Relaxed structures: TiPdPb

In TiPdPb, one Pb atom in 8 was replaced by Al, Ga or Sb. All runs used one cell of 24 atoms, in which the atoms and the lattice relaxed.

TiPdPb (F-43m), relaxed in r2SCAN+rVV10:
{"group": "F-43m", "cell": {"a": 6.244}, "sites": [["Pb", "4b", 0, 0, 0.5], ["Pd", "4d", 0.25, 0.25, 0.75], ["Ti", "4a", 0, 0, 0]]}

Al substituting for Pb in TiPdPb (F-43m), 1 in 8, spin-polarized, relaxed in r2SCAN:
{"group": "F-43m", "cell": {"a": 12.469}, "sites": [["Al", "4d", 0.25, 0.25, 0.75], ["Pb", "4c", 0.25, 0.25, 0.25], ["Pb", "24f", 0, 0, 0.2526], ["Pd", "16e", 0.124, 0.124, 0.124], ["Pd", "16e", 0.1312, 0.1312, 0.6312], ["Ti", "4a", 0, 0, 0], ["Ti", "4b", 0, 0, 0.5], ["Ti", "24g", 0.0045, 0.25, 0.75]]}

Al substituting for Pb in TiPdPb (F-43m), 1 in 8, spin-polarized, relaxed in PBEsol:
{"group": "F-43m", "cell": {"a": 12.391}, "sites": [["Al", "4d", 0.25, 0.25, 0.75], ["Pb", "4c", 0.25, 0.25, 0.25], ["Pb", "24f", 0, 0, 0.2525], ["Pd", "16e", 0.1241, 0.1241, 0.1241], ["Pd", "16e", 0.1309, 0.1309, 0.6309], ["Ti", "4a", 0, 0, 0], ["Ti", "4b", 0, 0, 0.5], ["Ti", "24g", 0.004, 0.25, 0.75]]}

Al substituting for Pb in TiPdPb (F-43m), 1 in 8, spin-polarized, relaxed in r2SCAN+rVV10:
{"group": "F-43m", "cell": {"a": 12.421}, "sites": [["Al", "4d", 0.25, 0.25, 0.75], ["Pb", "4c", 0.25, 0.25, 0.25], ["Pb", "24f", 0, 0, 0.2526], ["Pd", "16e", 0.1241, 0.1241, 0.1241], ["Pd", "16e", 0.1311, 0.1311, 0.6311], ["Ti", "4a", 0, 0, 0], ["Ti", "4b", 0, 0, 0.5], ["Ti", "24g", 0.0043, 0.25, 0.75]]}

Ga substituting for Pb in TiPdPb (F-43m), 1 in 8, spin-polarized, relaxed in r2SCAN:
{"group": "F-43m", "cell": {"a": 12.464}, "sites": [["Ga", "4d", 0.25, 0.25, 0.75], ["Pb", "4c", 0.25, 0.25, 0.25], ["Pb", "24f", 0, 0, 0.2522], ["Pd", "16e", 0.1241, 0.1241, 0.1241], ["Pd", "16e", 0.1303, 0.1303, 0.6303], ["Ti", "4a", 0, 0, 0], ["Ti", "4b", 0, 0, 0.5], ["Ti", "24g", 0.0055, 0.25, 0.75]]}

Ga substituting for Pb in TiPdPb (F-43m), 1 in 8, spin-polarized, relaxed in PBEsol:
{"group": "F-43m", "cell": {"a": 12.385}, "sites": [["Ga", "4d", 0.25, 0.25, 0.75], ["Pb", "4c", 0.25, 0.25, 0.25], ["Pb", "24f", 0, 0, 0.2522], ["Pd", "16e", 0.1242, 0.1242, 0.1242], ["Pd", "16e", 0.1301, 0.1301, 0.6301], ["Ti", "4a", 0, 0, 0], ["Ti", "4b", 0, 0, 0.5], ["Ti", "24g", 0.0051, 0.25, 0.75]]}

Ga substituting for Pb in TiPdPb (F-43m), 1 in 8, spin-polarized, relaxed in r2SCAN+rVV10:
{"group": "F-43m", "cell": {"a": 12.415}, "sites": [["Ga", "4d", 0.25, 0.25, 0.75], ["Pb", "4c", 0.25, 0.25, 0.25], ["Pb", "24f", 0, 0, 0.2522], ["Pd", "16e", 0.1242, 0.1242, 0.1242], ["Pd", "16e", 0.1302, 0.1302, 0.6302], ["Ti", "4a", 0, 0, 0], ["Ti", "4b", 0, 0, 0.5], ["Ti", "24g", 0.0053, 0.25, 0.75]]}

Sb substituting for Pb in TiPdPb (F-43m), 1 in 8, relaxed in r2SCAN:
{"group": "F-43m", "cell": {"a": 12.516}, "sites": [["Pb", "4c", 0.25, 0.25, 0.25], ["Pb", "24f", 0, 0, 0.251], ["Pd", "16e", 0.1249, 0.1249, 0.1249], ["Pd", "16e", 0.1281, 0.1281, 0.6281], ["Sb", "4d", 0.25, 0.25, 0.75], ["Ti", "4a", 0, 0, 0], ["Ti", "4b", 0, 0, 0.5], ["Ti", "24g", 0.0008, 0.25, 0.25]]}

Sb substituting for Pb in TiPdPb (F-43m), 1 in 8, relaxed in PBEsol:
{"group": "F-43m", "cell": {"a": 12.437}, "sites": [["Pb", "4c", 0.25, 0.25, 0.25], ["Pb", "24f", 0, 0, 0.2511], ["Pd", "16e", 0.1249, 0.1249, 0.1249], ["Pd", "16e", 0.1281, 0.1281, 0.6281], ["Sb", "4d", 0.25, 0.25, 0.75], ["Ti", "4a", 0, 0, 0], ["Ti", "4b", 0, 0, 0.5], ["Ti", "24g", 0.0008, 0.25, 0.25]]}

Sb substituting for Pb in TiPdPb (F-43m), 1 in 8, relaxed in r2SCAN+rVV10:
{"group": "F-43m", "cell": {"a": 12.468}, "sites": [["Pb", "4c", 0.25, 0.25, 0.25], ["Pb", "24f", 0, 0, 0.251], ["Pd", "16e", 0.1249, 0.1249, 0.1249], ["Pd", "16e", 0.1281, 0.1281, 0.6281], ["Sb", "4d", 0.25, 0.25, 0.75], ["Ti", "4a", 0, 0, 0], ["Ti", "4b", 0, 0, 0.5], ["Ti", "24g", 0.0009, 0.25, 0.25]]}
